Crystal record: V2NiGaN (P4/mmm)

V2NiGaN was built from Mn2NiGaN (P4/mmm; itself made from Mn3GaN by substitution) by replacing Mn by V.

Method
PBEsol: plane-wave DFT (VASP), gave the structure
PET-OMat-S: machine-learned potential, relaxed for itself
r2SCAN: meta-GGA DFT (VASP), at the PBEsol geometry

Computing times, on virtual CPUs of a shared server
Method | k-points | One run
PBEsol (VASP) | 10×10×10 | 1.7 min on 1 CPU
r2SCAN (VASP) | 10×10×10 | 6.6 min on 2 CPUs
PET-OMat-S | n/a | under 1 s on 1 CPU
One run is the wall time to compute the 5-atom cell from scratch, at fixed geometry with those k-points, plus any analysis of its bands, orbitals and charges, which differs between methods.

A machine-learned potential finds that this structure, once disturbed, distorts and gains at least 6 meV per atom. The density of states is a broadened average over interpolated bands, and can be 20% or more from the value at the Fermi level itself. The properties listed below are for a state with no moment on Ni.

Properties
Method | Formation energy (eV/atom) | Volume per atom (Å³) | Bulk modulus (GPa) | Density of states at E_F (states/eV per atom)
PBEsol | −0.628 | 11.33 | n/a | 0.57
PET-OMat-S | −0.522 | 11.74 | 189 | n/a
r2SCAN | n/a | n/a | n/a | 0.50

It has no band gap in PBEsol, and the states at the Fermi level are mainly V d.

Stability
At 0 K, PET-OMat-S finds a vibration that is very soft or unstable.

Structure
The crystal is tetragonal (P4/mmm). Its primitive cell in extended XYZ format, in Å:
5
Lattice="0 3.8564 0 0 0 3.8564 3.8079 0 0" pbc="T T T"
N 1.904 1.928 1.928
V 1.904 1.928 0
V 1.904 0 1.928
Ni 0 1.928 1.928
Ga 0 0 0